Relaxed structures: PNbS4

Films of PNbS4 with (100) faces were cut to different thicknesses. Each has the bulk's composition, and bare surfaces. Indices refer to the conventional cell of the ordered crystal (I-4). The in-plane lattice was held at the bulk's, and all atoms relaxed.

The (100) surface of PNbS4 (I-4), 5.6 Å film, relaxed in PBEsol (doubtful: the cells may differ in a second way, such as a distortion that only some of them made, so their differences needn't come from the stated change):
12
Lattice="9.4604 0 0 0 5.5891 0 0 0 18.373" pbc="T T F"
S 4.509 0.942 6.204
S 2.506 3.651 6.725
P 4.491 4.668 6.68
S 7.175 1.259 8.855
S 4.824 4.181 8.897
Nb 2.512 3.624 8.971
Nb 7.242 4.759 9.402
S 2.445 1.536 9.518
S 0.094 4.202 9.476
S 7.236 4.732 11.648
P 9.221 3.716 11.693
S 9.239 1.852 12.169

The (100) surface of PNbS4 (I-4), 8.4 Å film, relaxed in PBEsol (doubtful: the cells may differ in a second way, such as a distortion that only some of them made, so their differences needn't come from the stated change):
18
Lattice="9.4604 0 0 0 5.5891 0 0 0 21.1874" pbc="T T F"
S 7.211 0.012 6.757
S 3.628 4.412 6.904
P 4.395 2.825 7.672
S 0.581 4.171 8.615
Nb 7.728 4.789 8.674
S 5.948 3.383 9.151
S 2.736 1.586 9.395
S 8.316 1.32 9.768
P 0.378 0 10.594
Nb 1.317 2.795 10.594
S 8.316 4.269 11.419
S 2.736 4.003 11.793
S 5.948 2.206 12.036
Nb 7.728 0.8 12.513
S 0.581 1.418 12.572
P 4.395 2.764 13.516
S 3.628 1.178 14.284
S 7.211 5.577 14.431

The (100) surface of PNbS4 (I-4), 11.3 Å film, relaxed in PBEsol (doubtful: the cells may differ in a second way, such as a distortion that only some of them made, so their differences needn't come from the stated change):
24
Lattice="9.4604 0 0 0 5.5891 0 0 0 24.0019" pbc="T T F"
S 6.803 0.065 4.977
P 5.798 4.582 6.216
S 9.132 0.62 6.53
S 6.677 4.436 8.147
S 0.505 3.289 8.357
Nb 8.861 5.34 8.478
S 1.572 0.504 9.769
S 7.633 1.474 9.868
Nb 0.465 2.261 10.475
P 8.113 5.511 11.286
S 4.326 1.552 11.425
S 1.606 3.727 11.964
S 6.336 4.657 12.038
S 9.057 1.242 12.577
P 3.383 2.872 12.716
Nb 5.195 0.533 13.527
S 2.903 1.321 14.134
S 6.303 2.291 14.233
Nb 4.131 3.044 15.524
S 5.236 5.095 15.645
S 1.947 3.948 15.855
S 4.402 2.175 17.472
P 1.068 3.802 17.786
S 2.073 2.73 19.025

The (100) surface of PNbS4 (I-4), 14.1 Å film, relaxed in PBEsol (doubtful: the cells may differ in a second way, such as a distortion that only some of them made, so their differences needn't come from the stated change):
30
Lattice="9.4604 0 0 0 5.5891 0 0 0 26.8164" pbc="T T F"
S 7.474 0.094 4.709
P 6.444 4.581 5.898
S 0.22 0.794 6.386
S 7.234 4.484 7.88
Nb 9.324 5.532 8.33
S 1.067 3.522 8.433
S 7.991 1.653 9.609
S 1.948 0.624 9.779
Nb 0.773 2.366 10.445
P 8.387 0.084 11.039
S 6.615 4.603 11.781
S 1.954 3.925 11.947
S 4.129 1.542 12.226
S 9.162 1.395 12.451
Nb 5.372 0 13.408
P 2.918 2.795 13.408
S 9.162 4.195 14.366
S 4.129 4.047 14.591
S 1.954 1.664 14.869
S 6.615 0.986 15.035
P 8.387 5.505 15.778
Nb 0.773 3.223 16.371
S 1.948 4.965 17.037
S 7.991 3.936 17.207
S 1.067 2.067 18.384
Nb 9.324 0.057 18.486
S 7.234 1.105 18.937
S 0.22 4.795 20.43
P 6.444 1.008 20.919
S 7.474 5.495 22.107
